Trigonal Zr3Sn2S5Se5 from first principles

Zr3Sn2S5Se5 was built from Hf3Sn2S5Se5 (P3m1; itself made from HfS2 by substitution) by replacing Hf by Zr.

r2SCAN+D3(BJ): meta-GGA DFT (our DFT code), gave the structure
HSE06+D3(BJ): hybrid DFT (VASP), at the r2SCAN+D3(BJ) geometry
rVV10: plane-wave DFT (our DFT code), relaxed for itself

Computing times, on virtual CPUs of a shared AMD EPYC server
Method | k-points | One run
r2SCAN+D3(BJ) (our DFT code) | 9×9×1 | 1.8 min on 1 CPU
rVV10 (our DFT code) | 9×9×1 | 63 s on 1 CPU
r2SCAN+rVV10 (our DFT code) | 9×9×1 | 66 s on 2 CPUs
B1WC (VASP) | 5×5×1 | not given
HSE06+D3(BJ) (VASP) | 8×8×1 | not given
HSE06+D3(BJ) (our DFT code) | 9×9×1 | 96 s on 6 CPUs
One run is the wall time to compute the 15-atom cell from scratch, at fixed geometry with those k-points, plus any analysis of its bands, orbitals and charges, which differs between methods. HSE06+D3(BJ) (VASP) takes its exact exchange from every second k-point along each axis.

The formation energy's elemental references include the S8 molecule.

Property | r2SCAN+D3(BJ) | HSE06+D3(BJ) | rVV10
Band gap (eV) | 0.56 | 0.98 | 0.26
Formation energy (eV/atom) | −1.239 | n/a | −1.056
Volume per atom (Å³) | 24.29 | n/a | 24.88
Bulk modulus (GPa) | n/a | n/a | 36
Harmonic-mean electron mass (m_e) | 0.485 | n/a | n/a

In r2SCAN+D3(BJ) the gap is indirect; the valence edge is mainly Se p.

At 0 K, r2SCAN+D3(BJ) finds no imaginary vibration at the zone centre.

The crystal is trigonal (P3m1). Its primitive cell in POSCAR format:
Zr3Sn2S5Se5
1.0
3.7329 0 0
-1.8664 3.2328 0
0 0 30.1977
S Se Sn Zr
5 5 2 3
Direct
0.6667 0.3333 0.146
0.3333 0.6667 0.0477
0.6667 0.3333 0.3481
0.6667 0.3333 0.9542
0.3333 0.6667 0.856
0.3333 0.6667 0.2466
0.6667 0.3333 0.548
0.3333 0.6667 0.4475
0.6667 0.3333 0.7553
0.3333 0.6667 0.6533
0 0 0.1937
0 0 0.8082
0 0 0.0009
0 0 0.394
0 0 0.6006